Relaxed structures: GdTaO4

In GdTaO4, one O atom in 16 (4-fold site) was replaced by F, S or Cl. All runs used one cell of 24 atoms, in which the atoms and the lattice relaxed.

GdTaO4 (C2/c), spin-polarized, relaxed in HISS:
{"group": "C2/c", "cell": {"a": 7.016, "b": 11.037, "c": 5.063, "beta": 130.0}, "sites": [["Gd", "4e", 0, 0.1329, 0.25], ["O", "8f", 0.1533, 0.2925, 0.6605], ["O", "8f", 0.2363, 0.4689, 0.2096], ["Ta", "4e", 0, 0.4014, 0.75]]}

F substituting for O (4-fold site) in GdTaO4 (C2/c), 1 in 16, spin-polarized, relaxed in PBEsol:
24
Lattice="-0.2229 -5.5416 -3.9257 -0.2654 5.5209 -3.8933 6.9981 -0.0271 0.0111" pbc="T T T"
F 4.127 -0.535 -6.954
Ta 2.081 1.116 -6.791
O 0.398 -0.29 -6.692
O 1.91 -2.339 -5.269
O 5.438 3.189 -5.266
O 2.43 0.306 -5.085
Ta 0.565 -1.075 -4.87
Gd 4.061 -1.605 -4.834
Gd 0.566 4.109 -4.842
O 5.744 0.283 -4.73
O 6.219 -2.356 -4.486
O 2.697 3.225 -4.498
O 3.841 -3.325 -3.256
O 0.293 2.338 -3.323
O 0.738 -0.297 -3.063
Ta 5.963 1.06 -2.954
Gd 5.98 -4.06 -2.92
Gd 2.435 1.472 -2.928
O 4.051 -0.434 -2.841
O 1.063 -3.129 -2.562
O 4.571 2.251 -2.553
Ta 4.328 -1.111 -1.106
O 5.972 0.296 -1.105
O 2.647 0.336 -0.764

F substituting for O (4-fold site) in GdTaO4 (C2/c), 1 in 16, spin-polarized, relaxed in HISS:
24
Lattice="-0.2146 -5.548 -3.9313 -0.2592 5.5279 -3.8996 7.018 -0.0282 -0.0031" pbc="T T T"
F 4.176 -0.556 -6.974
Ta 2.088 1.112 -6.798
O 0.456 -0.241 -6.742
O 1.968 -2.367 -5.358
O 5.447 3.217 -5.272
O 2.455 0.326 -5.114
Gd 4.092 -1.64 -4.85
Ta 0.595 -1.104 -4.881
Gd 0.567 4.126 -4.854
O 5.748 0.319 -4.73
O 2.717 3.245 -4.529
O 6.22 -2.372 -4.436
O 3.849 -3.366 -3.266
O 0.287 2.346 -3.317
O 0.674 -0.249 -3.026
Ta 6.005 1.056 -2.986
Gd 5.998 -4.056 -2.931
Gd 2.453 1.476 -2.944
O 4.071 -0.468 -2.84
O 1.09 -3.128 -2.572
O 4.597 2.216 -2.593
Ta 4.335 -1.106 -1.107
O 5.964 0.303 -1.124
O 2.679 0.329 -0.764

S substituting for O (4-fold site) in GdTaO4 (C2/c), 1 in 16, spin-polarized, relaxed in PBEsol:
24
Lattice="-0.4074 -5.5257 -3.8524 -0.0782 5.6188 -4.0085 7.1336 0.2049 -0.0026" pbc="T T T"
S 4.44 -0.317 -7.143
Ta 2.293 1.209 -6.85
O 0.523 -0.165 -6.709
O 5.673 3.537 -5.451
O 1.836 -2.243 -5.201
O 2.461 0.459 -5.096
Ta 0.438 -0.991 -4.906
Gd 0.563 4.243 -4.911
Gd 3.929 -1.442 -4.799
O 6.021 0.7 -4.742
O 6.183 -1.967 -4.496
O 2.647 3.263 -4.542
O 0.326 2.526 -3.293
O 0.821 -0.281 -3.161
O 3.743 -2.991 -2.965
Gd 6.095 -3.768 -2.931
O 4.077 -0.241 -2.886
Ta 6.199 1.428 -2.948
Gd 2.489 1.556 -2.931
O 1.032 -3.147 -2.539
O 4.629 2.347 -2.53
Ta 4.048 -1.31 -1.315
O 6.66 0.825 -1.208
O 2.648 0.346 -0.808

S substituting for O (4-fold site) in GdTaO4 (C2/c), 1 in 16, spin-polarized, relaxed in HISS:
24
Lattice="-0.4717 -5.625 -3.9071 -0.0583 5.665 -3.9905 7.159 0.2612 0.0381" pbc="T T T"
S 4.461 -0.352 -7.078
Ta 2.271 1.21 -6.84
O 0.47 -0.209 -6.727
O 5.648 3.635 -5.46
O 1.767 -2.261 -5.254
O 2.42 0.453 -5.097
Ta 0.391 -1.011 -4.935
Gd 0.555 4.269 -4.918
Gd 3.864 -1.526 -4.767
O 6.053 0.769 -4.692
O 2.716 3.324 -4.586
O 6.171 -1.931 -4.518
O 0.362 2.523 -3.32
O 0.762 -0.305 -3.178
O 3.712 -3.17 -3.113
Gd 6.063 -3.774 -2.935
O 3.973 -0.315 -2.852
Ta 6.276 1.493 -2.922
Gd 2.534 1.576 -2.937
O 0.993 -3.218 -2.553
O 4.672 2.339 -2.516
Ta 4.066 -1.189 -1.189
O 6.671 0.886 -1.175
O 2.677 0.399 -0.753

Cl substituting for O (4-fold site) in GdTaO4 (C2/c), 1 in 16, spin-polarized, relaxed in PBEsol:
24
Lattice="-0.348 -5.6029 -4.0025 -0.2118 5.6156 -4.0294 6.9989 0.0867 0.0768" pbc="T T T"
Cl 4.361 -0.601 -6.988
O 0.396 -0.245 -6.876
Ta 2.064 1.099 -6.926
O 5.473 3.391 -5.461
O 1.719 -2.313 -5.384
O 2.291 0.346 -5.169
Ta 0.409 -0.99 -4.985
Gd 0.541 4.206 -4.993
O 5.857 0.555 -4.793
Gd 3.788 -1.728 -4.723
O 2.706 3.362 -4.665
O 6.072 -2.165 -4.511
O 0.26 2.447 -3.388
O 3.77 -3.381 -3.2
O 0.727 -0.299 -3.17
O 4.007 -0.31 -2.974
Ta 5.966 1.232 -2.974
Gd 2.407 1.582 -3.033
Gd 5.985 -3.907 -2.935
O 1.061 -3.163 -2.611
O 4.503 2.302 -2.521
Ta 4.235 -1.047 -1.245
O 5.985 0.417 -1.178
O 2.687 0.405 -0.759

Cl substituting for O (4-fold site) in GdTaO4 (C2/c), 1 in 16, spin-polarized, relaxed in HISS:
24
Lattice="-0.3815 -5.6126 -3.9379 -0.1958 5.6484 -3.9997 7.1122 0.1163 0.0829" pbc="T T T"
Cl 4.72 -0.678 -6.93
Ta 2.06 1.148 -6.915
O 0.427 -0.217 -6.753
O 5.537 3.485 -5.45
O 1.764 -2.278 -5.267
O 2.434 0.38 -5.211
Ta 0.403 -1.021 -4.933
Gd 0.458 4.238 -4.942
Gd 3.857 -1.629 -4.657
O 5.981 0.59 -4.692
O 6.158 -2.108 -4.464
O 2.673 3.409 -4.546
O 3.778 -3.445 -3.261
O 0.256 2.433 -3.3
O 0.784 -0.318 -3.194
Gd 2.436 1.573 -2.984
O 4.087 -0.264 -2.874
Ta 6.04 1.299 -2.902
Gd 6.027 -3.856 -2.842
O 1.043 -3.186 -2.555
O 4.554 2.315 -2.503
O 6.275 0.566 -1.166
Ta 4.157 -1.037 -1.104
O 2.509 0.426 -0.814
